Relaxed structures: In2AlN3

Biaxial strain was applied to In2AlN3 in the (001) plane. Positive strain is tensile. Indices refer to the conventional cell of the ordered crystal (I-4m2). The atoms and the rest of the lattice relaxed, so that the only stress is the imposed one.

In2AlN3 (I-4m2), relaxed in r2SCAN-L (VASP):
{"group": "I-4m2", "cell": {"a": 3.376, "c": 14.504}, "sites": [["Al", "2b", 0, 0, 0.5], ["In", "4e", 0, 0, 0.1582], ["N", "2d", 0, 0.5, 0.75], ["N", "4f", 0, 0.5, 0.0651]]}

In2AlN3 (I-4m2), -0.75% biaxial strain in the (001) plane, relaxed in r2SCAN (VASP):
{"group": "I-4m2", "cell": {"a": 3.346, "c": 14.593}, "sites": [["Al", "2b", 0, 0, 0.5], ["In", "4e", 0, 0, 0.1586], ["N", "2d", 0, 0.5, 0.75], ["N", "4f", 0, 0.5, 0.0659]]}

In2AlN3 (I-4m2), -0.75% biaxial strain in the (001) plane, relaxed in PBEsol (Quantum ESPRESSO):
{"group": "I-4m2", "cell": {"a": 3.341, "c": 14.516}, "sites": [["Al", "2b", 0, 0, 0.5], ["In", "4e", 0, 0, 0.1589], ["N", "2d", 0, 0.5, 0.75], ["N", "4f", 0, 0.5, 0.0666]]}

In2AlN3 (I-4m2), -0.75% biaxial strain in the (001) plane, relaxed in r2SCAN-L (VASP):
{"group": "I-4m2", "cell": {"a": 3.35, "c": 14.637}, "sites": [["Al", "2b", 0, 0, 0.5], ["In", "4e", 0, 0, 0.1584], ["N", "2d", 0, 0.5, 0.75], ["N", "4f", 0, 0.5, 0.0654]]}

In2AlN3 (I-4m2), +0.75% biaxial strain in the (001) plane, relaxed in r2SCAN (VASP):
{"group": "I-4m2", "cell": {"a": 3.396, "c": 14.323}, "sites": [["Al", "2b", 0, 0, 0.5], ["In", "4e", 0, 0, 0.1582], ["N", "2d", 0, 0.5, 0.75], ["N", "4f", 0, 0.5, 0.0654]]}

In2AlN3 (I-4m2), +0.75% biaxial strain in the (001) plane, relaxed in PBEsol (Quantum ESPRESSO):
{"group": "I-4m2", "cell": {"a": 3.391, "c": 14.239}, "sites": [["Al", "2b", 0, 0, 0.5], ["In", "4e", 0, 0, 0.1586], ["N", "2d", 0, 0.5, 0.75], ["N", "4f", 0, 0.5, 0.0661]]}

In2AlN3 (I-4m2), +0.75% biaxial strain in the (001) plane, relaxed in r2SCAN-L (VASP):
{"group": "I-4m2", "cell": {"a": 3.401, "c": 14.372}, "sites": [["Al", "2b", 0, 0, 0.5], ["In", "4e", 0, 0, 0.1581], ["N", "2d", 0, 0.5, 0.75], ["N", "4f", 0, 0.5, 0.0649]]}

In2AlN3 (I-4m2), +1.5% biaxial strain in the (001) plane, relaxed in r2SCAN (VASP):
{"group": "I-4m2", "cell": {"a": 3.421, "c": 14.181}, "sites": [["Al", "2b", 0, 0, 0.5], ["In", "4e", 0, 0, 0.1581], ["N", "2d", 0, 0.5, 0.75], ["N", "4f", 0, 0.5, 0.0651]]}

In2AlN3 (I-4m2), +1.5% biaxial strain in the (001) plane, relaxed in PBEsol (Quantum ESPRESSO):
{"group": "I-4m2", "cell": {"a": 3.417, "c": 14.095}, "sites": [["Al", "2b", 0, 0, 0.5], ["In", "4e", 0, 0, 0.1584], ["N", "2d", 0, 0.5, 0.75], ["N", "4f", 0, 0.5, 0.0658]]}

In2AlN3 (I-4m2), +1.5% biaxial strain in the (001) plane, relaxed in r2SCAN-L (VASP):
{"group": "I-4m2", "cell": {"a": 3.426, "c": 14.231}, "sites": [["Al", "2b", 0, 0, 0.5], ["In", "4e", 0, 0, 0.1579], ["N", "2d", 0, 0.5, 0.75], ["N", "4f", 0, 0.5, 0.0646]]}

In2AlN3 (I-4m2), +1.5% biaxial strain in the (001) plane, other dimensions held, relaxed in r2SCAN (VASP):
{"group": "I-4m2", "cell": {"a": 3.421, "c": 14.46}, "sites": [["Al", "2b", 0, 0, 0.5], ["In", "4e", 0, 0, 0.1584], ["N", "2d", 0, 0.5, 0.75], ["N", "4f", 0, 0.5, 0.0656]]}

In2AlN3 (I-4m2), +1.5% biaxial strain in the (001) plane, other dimensions held, relaxed in PBEsol (Quantum ESPRESSO):
{"group": "I-4m2", "cell": {"a": 3.417, "c": 14.38}, "sites": [["Al", "2b", 0, 0, 0.5], ["In", "4e", 0, 0, 0.1587], ["N", "2d", 0, 0.5, 0.75], ["N", "4f", 0, 0.5, 0.0663]]}

In2AlN3 (I-4m2), +1.5% biaxial strain in the (001) plane, other dimensions held, relaxed in r2SCAN-L (VASP):
{"group": "I-4m2", "cell": {"a": 3.426, "c": 14.505}, "sites": [["Al", "2b", 0, 0, 0.5], ["In", "4e", 0, 0, 0.1582], ["N", "2d", 0, 0.5, 0.75], ["N", "4f", 0, 0.5, 0.065]]}
